Relaxed structures: CaScCu2Ga2

In CaScCu2Ga2, every Cu atom was replaced by Li or Ni. Each began in the structure of CaScCu2Ga2, and the atoms and the lattice relaxed within its symmetry.

CaScCu2Ga2 (P-3m1), relaxed in r2SCAN (our DFT code):
{"group": "P-3m1", "cell": {"a": 4.3, "c": 6.93}, "sites": [["Ca", "1a", 0, 0, 0], ["Cu", "2d", "1/3", "2/3", 0.3084], ["Ga", "2d", "1/3", "2/3", 0.7012], ["Sc", "1b", 0, 0, 0.5]]}

CaScCu2Ga2 (P-3m1), relaxed in PBEsol (our DFT code):
{"group": "P-3m1", "cell": {"a": 4.278, "c": 6.825}, "sites": [["Ca", "1a", 0, 0, 0], ["Cu", "2d", "1/3", "2/3", 0.3059], ["Ga", "2d", "1/3", "2/3", 0.7022], ["Sc", "1b", 0, 0, 0.5]]}

CaScCu2Ga2 (P-3m1), relaxed in N12 (VASP):
{"group": "P-3m1", "cell": {"a": 4.312, "c": 6.737}, "sites": [["Ca", "1a", 0, 0, 0], ["Cu", "2d", "1/3", "2/3", 0.3003], ["Ga", "2d", "1/3", "2/3", 0.7026], ["Sc", "1b", 0, 0, 0.5]]}

CaScCu2Ga2 (P-3m1), relaxed in HSE06 (our DFT code):
{"group": "P-3m1", "cell": {"a": 4.351, "c": 6.929}, "sites": [["Ca", "1a", 0, 0, 0], ["Cu", "2d", "1/3", "2/3", 0.3046], ["Ga", "2d", "1/3", "2/3", 0.6999], ["Sc", "1b", 0, 0, 0.5]]}

CaScCu2Ga2 (P-3m1), relaxed in HISS (our DFT code):
{"group": "P-3m1", "cell": {"a": 4.341, "c": 6.932}, "sites": [["Ca", "1a", 0, 0, 0], ["Cu", "2d", "1/3", "2/3", 0.3053], ["Ga", "2d", "1/3", "2/3", 0.6988], ["Sc", "1b", 0, 0, 0.5]]}

CaScLi2Ga2 (P-3m1), relaxed in PBEsol (our DFT code):
{"group": "P-3m1", "cell": {"a": 4.502, "c": 6.883}, "sites": [["Ca", "1a", 0, 0, 0], ["Ga", "2d", "1/3", "2/3", 0.6893], ["Li", "2d", "1/3", "2/3", 0.2879], ["Sc", "1b", 0, 0, 0.5]]}

CaScLi2Ga2 (P-3m1), relaxed in LDA (VASP):
{"group": "P-3m1", "cell": {"a": 4.44, "c": 6.769}, "sites": [["Ca", "1a", 0, 0, 0], ["Ga", "2d", "1/3", "2/3", 0.6904], ["Li", "2d", "1/3", "2/3", 0.2873], ["Sc", "1b", 0, 0, 0.5]]}

CaScLi2Ga2 (P-3m1), relaxed in HSE06 (our DFT code):
{"group": "P-3m1", "cell": {"a": 4.56, "c": 6.971}, "sites": [["Ca", "1a", 0, 0, 0], ["Ga", "2d", "1/3", "2/3", 0.6897], ["Li", "2d", "1/3", "2/3", 0.289], ["Sc", "1b", 0, 0, 0.5]]}

CaScLi2Ga2 (P-3m1), relaxed in HISS (our DFT code):
{"group": "P-3m1", "cell": {"a": 4.559, "c": 6.978}, "sites": [["Ca", "1a", 0, 0, 0], ["Ga", "2d", "1/3", "2/3", 0.689], ["Li", "2d", "1/3", "2/3", 0.2895], ["Sc", "1b", 0, 0, 0.5]]}

CaScNi2Ga2 (P-3m1), relaxed in PBEsol (our DFT code):
{"group": "P-3m1", "cell": {"a": 4.189, "c": 6.872}, "sites": [["Ca", "1a", 0, 0, 0], ["Ga", "2d", "1/3", "2/3", 0.7068], ["Ni", "2d", "1/3", "2/3", 0.3135], ["Sc", "1b", 0, 0, 0.5]]}

CaScNi2Ga2 (P-3m1), relaxed in N12 (VASP):
{"group": "P-3m1", "cell": {"a": 4.212, "c": 6.777}, "sites": [["Ca", "1a", 0, 0, 0], ["Ga", "2d", "1/3", "2/3", 0.7073], ["Ni", "2d", "1/3", "2/3", 0.3097], ["Sc", "1b", 0, 0, 0.5]]}

CaScNi2Ga2 (P-3m1), relaxed in LDA (VASP):
{"group": "P-3m1", "cell": {"a": 4.137, "c": 6.779}, "sites": [["Ca", "1a", 0, 0, 0], ["Ga", "2d", "1/3", "2/3", 0.7086], ["Ni", "2d", "1/3", "2/3", 0.3116], ["Sc", "1b", 0, 0, 0.5]]}

CaScNi2Ga2 (P-3m1), relaxed in HSE06 (our DFT code):
{"group": "P-3m1", "cell": {"a": 4.234, "c": 6.991}, "sites": [["Ca", "1a", 0, 0, 0], ["Ga", "2d", "1/3", "2/3", 0.7029], ["Ni", "2d", "1/3", "2/3", 0.3144], ["Sc", "1b", 0, 0, 0.5]]}

CaScNi2Ga2 (P-3m1), relaxed in HISS (our DFT code):
{"group": "P-3m1", "cell": {"a": 4.225, "c": 6.985}, "sites": [["Ca", "1a", 0, 0, 0], ["Ga", "2d", "1/3", "2/3", 0.7009], ["Ni", "2d", "1/3", "2/3", 0.3157], ["Sc", "1b", 0, 0, 0.5]]}

CaScLi2Ga2 (P-3m1), held on the lattice of CaScCu2Ga2, relaxed in r2SCAN (our DFT code):
{"group": "P-3m1", "cell": {"a": 4.3, "c": 6.93}, "sites": [["Ca", "1a", 0, 0, 0], ["Ga", "2d", "1/3", "2/3", 0.6949], ["Li", "2d", "1/3", "2/3", 0.2928], ["Sc", "1b", 0, 0, 0.5]]}

CaScLi2Ga2 (P-3m1), held on the lattice of CaScCu2Ga2, relaxed in PBEsol (our DFT code):
{"group": "P-3m1", "cell": {"a": 4.278, "c": 6.826}, "sites": [["Ca", "1a", 0, 0, 0], ["Ga", "2d", "1/3", "2/3", 0.6933], ["Li", "2d", "1/3", "2/3", 0.2873], ["Sc", "1b", 0, 0, 0.5]]}

CaScLi2Ga2 (P-3m1), held on the lattice of CaScCu2Ga2, relaxed in LDA (VASP):
{"group": "P-3m1", "cell": {"a": 4.229, "c": 6.719}, "sites": [["Ca", "1a", 0, 0, 0], ["Ga", "2d", "1/3", "2/3", 0.6943], ["Li", "2d", "1/3", "2/3", 0.2869], ["Sc", "1b", 0, 0, 0.5]]}

CaScLi2Ga2 (P-3m1), held on the lattice of CaScCu2Ga2, relaxed in HSE06 (our DFT code):
{"group": "P-3m1", "cell": {"a": 4.351, "c": 6.931}, "sites": [["Ca", "1a", 0, 0, 0], ["Ga", "2d", "1/3", "2/3", 0.6925], ["Li", "2d", "1/3", "2/3", 0.2884], ["Sc", "1b", 0, 0, 0.5]]}

CaScLi2Ga2 (P-3m1), held on the lattice of CaScCu2Ga2, relaxed in HISS (our DFT code):
{"group": "P-3m1", "cell": {"a": 4.341, "c": 6.933}, "sites": [["Ca", "1a", 0, 0, 0], ["Ga", "2d", "1/3", "2/3", 0.6917], ["Li", "2d", "1/3", "2/3", 0.2888], ["Sc", "1b", 0, 0, 0.5]]}
